Monoclinic RhAsP from first principles

The starting structure is a calculated one from the Alexandria database (agm001051744).

We optimised the atoms and lattice with plane-wave r2SCAN in our DFT code, keeping the symmetry. We then ran the hybrid HSE06 (our DFT code) on the result. For comparison we relaxed it with PBEsol (our DFT code) and the machine-learned potential PET-OMat-S+D3(BJ).

Computing times, on virtual CPUs of a shared AMD EPYC server
Method | k-points | One run
r2SCAN (our DFT code) | 4×4×4 | 90 s on 1 CPU
r2SCAN (GPAW) | 4×4×4 | not given
PBEsol (our DFT code) | 4×4×4 | 49 s on 1 CPU
rSCAN (VASP) | 4×4×4 | not given
TASK (VASP) | 4×4×4 | not given
HSE06 (our DFT code) | 3×3×3 | 2 min on 1 CPU
HSE12 (VASP) | 3×3×3 | not given
HSE06 (VASP) | 3×3×3 | not given
PET-OMat-S+D3(BJ) | n/a | under 1 s on 1 CPU
One run is the wall time to compute the 12-atom cell from scratch, at fixed geometry with those k-points, plus any analysis of its bands, orbitals and charges, which differs between methods. Semilocal runs correct the energies, forces and stresses of HSE06 (our DFT code), HSE12 (VASP) and HSE06 (VASP) for a coarse k-mesh, and a single run's time leaves them out.

The formation energy's elemental references include orthorhombic P. The HSE06 k-mesh is coarse, which can put its gap about 0.1 eV off.

Monoclinic, P21 (No. 4), with a = 5.932 Å, b = 5.954 Å, c = 6.024 Å, β = 113.5°
P 2a (0.162, 0.633, 0.568), 2a (0.344, 0.129, 0.880)
As 2a (0.164, 0.881, 0.064), 2a (0.339, 0.381, 0.385)
Rh 2a (0.220, 0, 0.470), 2a (0.764, 0.003, 0.048)

Property | Method and value
Band gap (eV) | r2SCAN gives 0.54, HSE06 gives 0.87, PBEsol gives 0.52
Formation energy (eV/atom) | r2SCAN gives −0.646, PBEsol gives −0.636, PET-OMat-S+D3(BJ) gives −0.609
Volume per atom (Å³) | r2SCAN gives 16.26, PBEsol gives 15.95, PET-OMat-S+D3(BJ) gives 15.99
Bulk modulus (GPa) | PBEsol gives 168, PET-OMat-S+D3(BJ) gives 161
Harmonic-mean electron mass (m_e) | r2SCAN gives 1.576
Harmonic-mean hole mass (m_e) | PBEsol gives 0.49
Shear modulus (GPa) | PBEsol gives 99, PET-OMat-S+D3(BJ) gives 85
Debye temperature from elasticity (K) | PBEsol gives 486, PET-OMat-S+D3(BJ) gives 451

In r2SCAN the gap is indirect.

At 0 K, PBEsol finds no imaginary vibration at the zone centre.